Relaxed structures: InGaAl3As5

Biaxial strain was applied to InGaAl3As5 in the (0001) plane. Positive strain is tensile. Indices refer to the conventional cell of the ordered crystal (R3m). The atoms and the rest of the lattice relaxed, so that the only stress is the imposed one.

InGaAl3As5 (R3m), -0.75% biaxial strain in the (0001) plane, relaxed in PBE:
{"group": "R3m", "cell": {"a": 4.085, "c": 50.67}, "sites": [["Al", "3a", 0, 0, 0.0024], ["Al", "3a", 0, 0, 0.4008], ["Al", "3a", 0, 0, 0.7992], ["As", "3a", 0, 0, 0.0515], ["As", "3a", 0, 0, 0.2465], ["As", "3a", 0, 0, 0.4498], ["As", "3a", 0, 0, 0.6533], ["As", "3a", 0, 0, 0.8481], ["Ga", "3a", 0, 0, 0.1977], ["In", "3a", 0, 0, 0.6007]]}

InGaAl3As5 (R3m), +0.75% biaxial strain in the (0001) plane, relaxed in PBE:
{"group": "R3m", "cell": {"a": 4.147, "c": 50.3}, "sites": [["Al", "3a", 0, 0, 0.0022], ["Al", "3a", 0, 0, 0.4007], ["Al", "3a", 0, 0, 0.799], ["As", "3a", 0, 0, 0.0517], ["As", "3a", 0, 0, 0.2468], ["As", "3a", 0, 0, 0.4501], ["As", "3a", 0, 0, 0.6535], ["As", "3a", 0, 0, 0.8483], ["Ga", "3a", 0, 0, 0.1975], ["In", "3a", 0, 0, 0.6003]]}

InGaAl3As5 (R3m), +1.5% biaxial strain in the (0001) plane, relaxed in PBE:
{"group": "R3m", "cell": {"a": 4.178, "c": 50.123}, "sites": [["Al", "3a", 0, 0, 0.0021], ["Al", "3a", 0, 0, 0.4006], ["Al", "3a", 0, 0, 0.7989], ["As", "3a", 0, 0, 0.0518], ["As", "3a", 0, 0, 0.2469], ["As", "3a", 0, 0, 0.4502], ["As", "3a", 0, 0, 0.6536], ["As", "3a", 0, 0, 0.8484], ["Ga", "3a", 0, 0, 0.1975], ["In", "3a", 0, 0, 0.6002]]}

InGaAl3As5 (R3m), +1.5% biaxial strain in the (0001) plane, other dimensions held, relaxed in PBE:
{"group": "R3m", "cell": {"a": 4.178, "c": 50.481}, "sites": [["Al", "3a", 0, 0, 0.0022], ["Al", "3a", 0, 0, 0.4006], ["Al", "3a", 0, 0, 0.7989], ["As", "3a", 0, 0, 0.0517], ["As", "3a", 0, 0, 0.2468], ["As", "3a", 0, 0, 0.4501], ["As", "3a", 0, 0, 0.6535], ["As", "3a", 0, 0, 0.8483], ["Ga", "3a", 0, 0, 0.1976], ["In", "3a", 0, 0, 0.6002]]}
